Relaxed structures: Ta2MoSe4Te2

One point defect at a time was put into Ta2MoSe4Te2: Se vacancy (site 1 of 4); Ta-on-Mo antisite; Ta vacancy (site 1 of 2). The perfect cell has 36 atoms. Its lattice was held, and the atoms relaxed.

A neutral Se vacancy (site 1 of 4) in Ta2MoSe4Te2 (P3m1), 36-atom cell, relaxed in r2SCAN+rVV10:
{"group": "P3m1", "cell": {"a": 6.95, "c": 20.725}, "sites": [["Mo", "1b", "1/3", "2/3", 0.3545], ["Mo", "3d", 0.3336, 0.1668, 0.3549], ["Se", "1a", 0, 0, 0.0745], ["Se", "1a", 0, 0, 0.9211], ["Se", "1b", "1/3", "2/3", 0.6321], ["Se", "3d", 0.0028, 0.5014, 0.0787], ["Se", "3d", 0.0033, 0.5017, 0.9175], ["Se", "3d", 0.3265, 0.1632, 0.7661], ["Se", "3d", 0.3299, 0.165, 0.5998], ["Ta", "1a", 0, 0, 0.6828], ["Ta", "1b", "1/3", "2/3", 0.9984], ["Ta", "3d", 0.3482, 0.1741, 0.9981], ["Ta", "3d", 0.5241, 0.0482, 0.6831], ["Te", "1a", 0, 0, 0.2671], ["Te", "1a", 0, 0, 0.4424], ["Te", "3d", 0.0011, 0.5005, 0.4426], ["Te", "3d", 0.5002, 0.0005, 0.267]]}

A neutral Se vacancy (site 1 of 4) in Ta2MoSe4Te2 (P3m1), 36-atom cell, relaxed in rVV10:
{"group": "P3m1", "cell": {"a": 7.047, "c": 20.698}, "sites": [["Mo", "1b", "1/3", "2/3", 0.3529], ["Mo", "3d", 0.3337, 0.1669, 0.3534], ["Se", "1a", 0, 0, 0.0772], ["Se", "1a", 0, 0, 0.9206], ["Se", "1b", "1/3", "2/3", 0.6325], ["Se", "3d", 0.0026, 0.5013, 0.0814], ["Se", "3d", 0.0031, 0.5015, 0.9169], ["Se", "3d", 0.3257, 0.1629, 0.7683], ["Se", "3d", 0.3297, 0.1648, 0.5985], ["Ta", "1a", 0, 0, 0.6831], ["Ta", "1b", "1/3", "2/3", 0.9995], ["Ta", "3d", 0.3476, 0.1738, 0.9993], ["Ta", "3d", 0.5247, 0.0494, 0.6837], ["Te", "1a", 0, 0, 0.2638], ["Te", "1a", 0, 0, 0.4425], ["Te", "3d", 0.0012, 0.5006, 0.4429], ["Te", "3d", 0.5002, 0.0005, 0.2637]]}

A neutral Ta-on-Mo antisite in Ta2MoSe4Te2 (P3m1), 36-atom cell, relaxed in r2SCAN+rVV10:
{"group": "P3m1", "cell": {"a": 6.95, "c": 20.725}, "sites": [["Mo", "3d", 0.354, 0.177, 0.3555], ["Se", "1a", 0, 0, 0.0813], ["Se", "1a", 0, 0, 0.9153], ["Se", "1b", "1/3", "2/3", 0.6021], ["Se", "1b", "1/3", "2/3", 0.7677], ["Se", "3d", 0.3353, 0.1677, 0.6063], ["Se", "3d", 0.3361, 0.1681, 0.7636], ["Se", "3d", 0.5011, 0.0022, 0.0766], ["Se", "3d", 0.5015, 0.0029, 0.9194], ["Ta", "1a", 0, 0, 0.6851], ["Ta", "1b", "1/3", "2/3", 0.3554], ["Ta", "1b", "1/3", "2/3", 0.9978], ["Ta", "3d", 0.0139, 0.507, 0.685], ["Ta", "3d", 0.3189, 0.1595, 0.9981], ["Te", "1a", 0, 0, 0.2726], ["Te", "1a", 0, 0, 0.4388], ["Te", "3d", 0.5014, 0.0027, 0.4467], ["Te", "3d", 0.5014, 0.0028, 0.2642]]}

A neutral Ta-on-Mo antisite in Ta2MoSe4Te2 (P3m1), 36-atom cell, relaxed in rVV10:
{"group": "P3m1", "cell": {"a": 7.047, "c": 20.698}, "sites": [["Mo", "3d", 0.3556, 0.1778, 0.3542], ["Se", "1a", 0, 0, 0.0827], ["Se", "1a", 0, 0, 0.916], ["Se", "1b", "1/3", "2/3", 0.6022], ["Se", "1b", "1/3", "2/3", 0.7683], ["Se", "3d", 0.3343, 0.1671, 0.6045], ["Se", "3d", 0.3351, 0.1675, 0.766], ["Se", "3d", 0.5006, 0.0011, 0.0796], ["Se", "3d", 0.501, 0.002, 0.9182], ["Ta", "1a", 0, 0, 0.6855], ["Ta", "1b", "1/3", "2/3", 0.3542], ["Ta", "1b", "1/3", "2/3", 0.9987], ["Ta", "3d", 0.0077, 0.5039, 0.6853], ["Ta", "3d", 0.3249, 0.1624, 0.9991], ["Te", "1a", 0, 0, 0.2701], ["Te", "1a", 0, 0, 0.4388], ["Te", "3d", 0.5012, 0.0024, 0.4474], ["Te", "3d", 0.5012, 0.0025, 0.261]]}

A neutral Ta vacancy (site 1 of 2) in Ta2MoSe4Te2 (P3m1), 36-atom cell, relaxed in r2SCAN+rVV10:
{"group": "P3m1", "cell": {"a": 6.95, "c": 20.725}, "sites": [["Mo", "1b", "1/3", "2/3", 0.3558], ["Mo", "3d", 0.3336, 0.1668, 0.3557], ["Se", "1a", 0, 0, 0.0751], ["Se", "1a", 0, 0, 0.9218], ["Se", "1b", "1/3", "2/3", 0.6075], ["Se", "1b", "1/3", "2/3", 0.7612], ["Se", "3d", 0.3296, 0.1648, 0.7649], ["Se", "3d", 0.3307, 0.1653, 0.6035], ["Se", "3d", 0.5051, 0.0103, 0.9178], ["Se", "3d", 0.5052, 0.0105, 0.0793], ["Ta", "1a", 0, 0, 0.684], ["Ta", "3d", 0.3521, 0.176, 0.9984], ["Ta", "3d", 0.5074, 0.0147, 0.6845], ["Te", "1a", 0, 0, 0.2678], ["Te", "1a", 0, 0, 0.4435], ["Te", "3d", 0, 0.5, 0.2678], ["Te", "3d", 0.0001, 0.5, 0.4437]]}

A neutral Ta vacancy (site 1 of 2) in Ta2MoSe4Te2 (P3m1), 36-atom cell, relaxed in rVV10:
{"group": "P3m1", "cell": {"a": 7.047, "c": 20.698}, "sites": [["Mo", "1b", "1/3", "2/3", 0.3542], ["Mo", "3d", 0.3333, 0.1666, 0.3541], ["Se", "1a", 0, 0, 0.0779], ["Se", "1a", 0, 0, 0.9217], ["Se", "1b", "1/3", "2/3", 0.6036], ["Se", "1b", "1/3", "2/3", 0.766], ["Se", "3d", 0.3324, 0.1662, 0.766], ["Se", "3d", 0.3336, 0.1668, 0.603], ["Se", "3d", 0.5037, 0.0074, 0.0818], ["Se", "3d", 0.5048, 0.0096, 0.9177], ["Ta", "1a", 0, 0, 0.6842], ["Ta", "3d", 0.3518, 0.1759, 0.9998], ["Ta", "3d", 0.5005, 0.001, 0.6849], ["Te", "1a", 0, 0, 0.2644], ["Te", "1a", 0, 0, 0.4439], ["Te", "3d", 0.5, 0, 0.2645], ["Te", "3d", 0.5, 0.0001, 0.4439]]}
